Relaxed structures: AlP

One point defect at a time was put into AlP: Al vacancy; H interstitial; Cu interstitial. The perfect cell has 54 atoms. Its lattice was held, and the atoms relaxed.

A neutral Al vacancy in AlP (F-43m), 54-atom cell, spin-polarized, relaxed in PBEsol:
{"group": "F-43m", "cell": {"a": 16.411}, "sites": [["Al", "16e", 0.1666, 0.1666, 0.6666], ["Al", "16e", 0.1667, 0.1667, 0.3333], ["Al", "24f", 0, 0, 0.3331], ["Al", "48h", 0.0001, 0.1651, 0.1651], ["P", "4c", 0.25, 0.25, 0.25], ["P", "16e", 0.0812, 0.0812, 0.9188], ["P", "16e", 0.0833, 0.0833, 0.5833], ["P", "24g", 0.0833, 0.25, 0.75], ["P", "48h", 0.0834, 0.0834, 0.2501]]}

A neutral H interstitial in AlP (F-43m), 54-atom cell, relaxed in PBEsol:
55
Lattice="0 8.2057 8.2057 8.2057 0 8.2057 8.2057 8.2057 0" pbc="T T T"
P 1.36 1.386 1.336
P 4.094 4.119 1.336
P 6.834 6.851 1.339
P 4.286 1.193 3.886
P 1.322 4.158 4.031
P 6.837 4.119 4.079
P 9.566 6.848 4.079
P 4.095 6.866 4.078
P 6.819 9.59 4.078
H 3.443 2.033 4.715
Al 5.472 5.505 5.421
Al 8.18 8.213 5.421
Al 10.549 11.342 5.83
P 6.837 1.386 6.813
P 9.57 4.115 6.808
P 6.837 6.848 6.807
P 12.299 6.848 6.813
P 1.364 6.852 6.809
P 4.097 9.588 6.811
P 6.834 12.321 6.809
P 4.143 4.157 6.851
P 9.528 9.542 6.851
Al 5.472 2.728 8.199
Al 2.724 5.496 8.19
Al 8.205 5.48 8.174
Al 5.466 8.219 8.164
Al 10.957 8.213 8.199
Al 8.188 10.961 8.19
P 6.837 4.114 9.542
P 4.118 6.838 9.532
P 9.571 6.848 9.542
P 6.846 9.567 9.532
P 9.57 12.321 9.545
P 12.301 9.59 9.56
Al 2.693 8.155 10.849
Al 5.529 10.993 10.849
Al 8.18 2.728 10.907
Al 5.466 5.471 10.913
Al 10.957 5.505 10.907
Al 8.214 8.219 10.913
Al 13.674 8.217 10.911
Al 10.931 10.96 10.922
Al 8.202 13.689 10.91
P 6.845 6.84 12.261
P 9.568 9.588 12.282
P 12.303 12.323 12.282
Al 8.206 10.954 13.647
Al 10.937 13.685 13.647
Al 8.188 5.498 13.655
Al 10.931 8.228 13.654
Al 13.663 10.96 13.654
Al 13.733 16.363 13.687
Al 8.202 8.217 16.383
Al 10.937 10.954 16.378
Al 13.674 13.689 16.383

A neutral Cu interstitial in AlP (F-43m), 54-atom cell, relaxed in PBEsol:
{"group": "F-43m", "cell": {"a": 16.411}, "sites": [["Al", "4b", 0, 0, 0.5], ["Al", "16e", 0.1668, 0.1668, 0.8332], ["Al", "16e", 0.1687, 0.1687, 0.1687], ["Al", "24f", 0, 0, 0.1693], ["Al", "48h", 0.0001, 0.1664, 0.3336], ["Cu", "4a", 0, 0, 0], ["P", "4d", 0.25, 0.25, 0.75], ["P", "16e", 0.0833, 0.0833, 0.4167], ["P", "16e", 0.0841, 0.0841, 0.0841], ["P", "24g", 0.0828, 0.25, 0.25], ["P", "48h", 0.0838, 0.0838, 0.7498]]}
